Cubic MnIrNiIn from first principles

This crystal was built from MnPtNiIn (F-43m; itself made from Ni2MnGa by substitution) by replacing Pt by Ir.

Method
PBEsol: plane-wave DFT (GPAW), gave the structure
PET-OMat-S: machine-learned potential, relaxed for itself
revTPSS: meta-GGA DFT (VASP), at the PBEsol geometry

Computing times, on virtual CPUs of a shared server
Method | k-points | One run
PBEsol (GPAW) | 10×10×10 | 1.9 min on 2 CPUs
revTPSS (VASP) | 10×10×10 | not given
PET-OMat-S | n/a | under 1 s on 1 CPU
One run is the wall time to compute the 4-atom cell from scratch, at fixed geometry with those k-points, plus any analysis of its bands, orbitals and charges, which differs between methods.

A machine-learned potential finds that this structure, once disturbed, distorts and gains at least 15 meV per atom. The density of states is a broadened average over interpolated bands, and can be 20% or more from the value at the Fermi level itself. The formation energy's elemental references include antiferromagnetic fcc Mn. The Fermi velocity is from interpolated bands, which at times puts it 10 to 20% too low. The spins were started parallel, and another order may lie lower.

Properties
Formation energy (eV/atom): PBEsol gives −0.037, PET-OMat-S gives −0.101
Spin moment per atom (μB): PBEsol gives 1.10, revTPSS gives 1.16
Volume per atom (Å³): PBEsol gives 14.36, PET-OMat-S gives 14.98
Density of states at E_F (states/eV per atom): PBEsol gives 0.64, revTPSS gives 0.57
Mean Fermi velocity (10⁵ m/s): PBEsol gives 3.9, revTPSS gives 4.1

It has no band gap in PBEsol, and the states at the Fermi level are mainly Ni d and Ir d.

Stability
At 0 K, PET-OMat-S finds almost no stiffness against one strain.

Structure
The crystal is cubic (F-43m). Its primitive cell in JSON:
{"lattice_angstrom": [[0.0, 3.0627, 3.0627], [3.0627, 0.0, 3.0627], [3.0627, 3.0627, 0.0]], "species": ["Mn", "Ni", "In", "Ir"], "fractional": [[0.5, 0.5, 0.5], [0.25, 0.25, 0.25], [0.0, 0.0, 0.0], [0.75, 0.75, 0.75]]}